Relaxed structures: MgSc2SnO6

The outermost plane of Sc on both faces of a (10-10) film of MgSc2SnO6 was replaced by Al, Ga or In. The film has 30 atoms in its cell. They relaxed, at the in-plane lattice that an earlier step gave it.

A (10-10) film of MgSc2SnO6, about 9 Å thick (on the ordered crystal's own axes), relaxed in PBEsol:
30
Lattice="3.3582 0 0 0 12.5638 0 0 0 20.7555" pbc="T T F"
O 0 7.552 6.614
O 0 11.83 6.614
Sc 0 9.388 6.727
O 1.679 2.254 7.124
Sn 1.679 0.169 7.529
Mg 1.679 6.426 7.508
O 1.679 9.638 7.705
O 0 5.075 7.82
Sc 0 3.163 7.92
O 0 0.958 8.623
O 1.679 7.216 9.418
O 1.679 11.597 9.45
Sc 1.679 9.145 9.693
O 0 3.219 10.022
Sn 0 0 10.378
Mg 0 6.282 10.378
O 0 9.345 10.733
Sc 1.679 3.419 11.062
O 1.679 0.967 11.306
O 1.679 5.348 11.337
O 0 11.606 12.132
Sc 0 9.401 12.835
O 0 7.489 12.935
O 1.679 2.926 13.051
Mg 1.679 6.138 13.248
Sn 1.679 12.395 13.227
O 1.679 10.31 13.632
Sc 0 3.176 14.029
O 0 0.734 14.141
O 0 5.012 14.141

A (10-10) film of MgSc2SnO6, about 9 Å thick (on the ordered crystal's own axes), with Al for the outermost Sc, relaxed in PBEsol:
30
Lattice="3.3582 0 0 0 12.5638 0 0 0 20.5263" pbc="T T F"
O 0 11.483 6.618
O 0 7.785 6.694
O 1.679 2.105 6.957
Al 0 9.491 6.964
Mg 1.679 6.604 7.346
Sn 1.679 12.556 7.433
O 0 5.041 7.563
O 1.679 9.717 7.646
Sc 0 3.131 7.685
O 0 0.832 8.437
O 1.679 7.239 9.347
O 1.679 11.55 9.421
Sc 1.679 9.154 9.674
O 0 3.185 9.808
Sn 0 0 10.263
Mg 0 6.282 10.263
O 0 9.379 10.718
Sc 1.679 3.41 10.853
O 1.679 1.014 11.105
O 1.679 5.325 11.18
O 0 11.732 12.089
Sc 0 9.433 12.841
O 1.679 2.847 12.88
O 0 7.523 12.963
Sn 1.679 0.008 13.093
Mg 1.679 5.96 13.18
Al 0 3.073 13.562
O 1.679 10.458 13.569
O 0 4.779 13.832
O 0 1.081 13.909

A (10-10) film of MgSc2SnO6, about 9 Å thick (on the ordered crystal's own axes), with Ga for the outermost Sc, relaxed in PBEsol:
30
Lattice="3.3582 0 0 0 12.5638 0 0 0 20.5263" pbc="T T F"
O 0 7.636 6.607
O 0 11.567 6.562
Ga 0 9.4 6.857
O 1.679 2.123 6.975
Mg 1.679 6.483 7.363
Sn 1.679 12.558 7.423
O 0 5.033 7.589
O 1.679 9.736 7.642
Sc 0 3.106 7.708
O 0 0.844 8.446
O 1.679 7.235 9.326
O 1.679 11.549 9.418
Sc 1.679 9.162 9.655
O 0 3.192 9.825
Sn 0 0 10.263
Mg 0 6.282 10.263
O 0 9.372 10.701
Sc 1.679 3.402 10.871
O 1.679 1.014 11.108
O 1.679 5.328 11.2
O 0 11.72 12.08
Sc 0 9.457 12.818
O 1.679 2.827 12.884
O 0 7.531 12.937
Sn 1.679 0.006 13.103
Mg 1.679 6.081 13.163
O 1.679 10.44 13.551
Ga 0 3.163 13.669
O 0 4.928 13.919
O 0 0.996 13.964

A (10-10) film of MgSc2SnO6, about 9 Å thick (on the ordered crystal's own axes), with In for the outermost Sc, relaxed in PBEsol:
30
Lattice="3.3582 0 0 0 12.5638 0 0 0 20.5263" pbc="T T F"
O 0 11.704 6.439
O 0 7.396 6.472
In 0 9.377 6.565
O 1.679 2.141 6.989
Sn 1.679 0.022 7.406
Mg 1.679 6.37 7.367
O 0 5.004 7.657
O 1.679 9.792 7.66
Sc 0 3.077 7.753
O 0 0.845 8.443
O 1.679 7.23 9.299
O 1.679 11.569 9.407
Sc 1.679 9.167 9.618
O 0 3.165 9.859
Sn 0 0 10.263
Mg 0 6.282 10.263
O 0 9.398 10.668
Sc 1.679 3.396 10.908
O 1.679 0.995 11.119
O 1.679 5.334 11.227
O 0 11.719 12.083
Sc 0 9.487 12.773
O 1.679 2.771 12.866
O 0 7.56 12.87
Sn 1.679 12.542 13.12
Mg 1.679 6.194 13.16
O 1.679 10.423 13.538
In 0 3.187 13.961
O 0 0.86 14.087
O 0 5.168 14.054
